Relaxed structures: ScTaNb2Mn2

Hydrostatic pressure was applied to ScTaNb2Mn2. The atoms and the lattice relaxed at each pressure.

ScTaNb2Mn2 (Imm2), at 5 GPa, relaxed in PBEsol (VASP):
{"group": "Imm2", "cell": {"a": 5.059, "b": 5.348, "c": 6.859}, "sites": [["Mn", "4c", 0.249, 0.5, 0.8775], ["Nb", "4d", 0, 0.2503, 0.6246], ["Sc", "2a", 0, 0, 0.0079], ["Ta", "2b", 0, 0.5, 0.2379]]}

ScTaNb2Mn2 (Imm2), at 10 GPa, relaxed in PBEsol (VASP):
{"group": "Imm2", "cell": {"a": 5.021, "b": 5.301, "c": 6.808}, "sites": [["Mn", "4c", 0.2493, 0.5, 0.8773], ["Nb", "4d", 0, 0.2503, 0.6248], ["Sc", "2a", 0, 0, 0.0078], ["Ta", "2b", 0, 0.5, 0.2381]]}

ScTaNb2Mn2 (Imm2), at 15 GPa, relaxed in PBEsol (VASP):
{"group": "Imm2", "cell": {"a": 4.988, "b": 5.259, "c": 6.76}, "sites": [["Mn", "4c", 0.2496, 0.5, 0.8771], ["Nb", "4d", 0, 0.2503, 0.625], ["Sc", "2a", 0, 0, 0.0077], ["Ta", "2b", 0, 0.5, 0.2383]]}
